Relaxed structures: CuGaSe2

Films of CuGaSe2 with (110) faces were cut to different thicknesses. Each has the bulk's composition, and bare surfaces. The in-plane lattice was held at the bulk's, and all atoms relaxed.

The (110) surface of CuGaSe2 (I-42d), 11.9 Å film, relaxed in PBEsol (GPAW):
24
Lattice="6.8201 0.001 0 -2.2382 6.4424 0 0 0 22.9492" pbc="T T F"
Se 1.173 4.095 6.157
Se 5.711 0.79 6.531
Cu 1.436 6.171 7.14
Ga -0.675 3.083 7.16
Cu 1.987 3.354 8.259
Se 2.219 0.927 8.537
Se 4.385 3.984 8.532
Ga 4.541 6.416 8.537
Cu 5.662 3.225 10.413
Se 1.087 4.081 10.393
Ga 3.361 0.087 10.534
Se 5.689 0.839 10.56
Ga 2.241 3.308 12.416
Se 4.57 4.06 12.389
Cu 6.781 0.004 12.536
Se 2.206 0.86 12.557
Se 5.504 0.763 14.417
Ga 5.66 3.195 14.413
Se 1.1 4.148 14.413
Cu 3.106 0.133 14.691
Cu 2.555 2.95 15.809
Ga -1.794 6.305 15.789
Se 4.592 4.011 16.419
Se 2.293 0.873 16.793
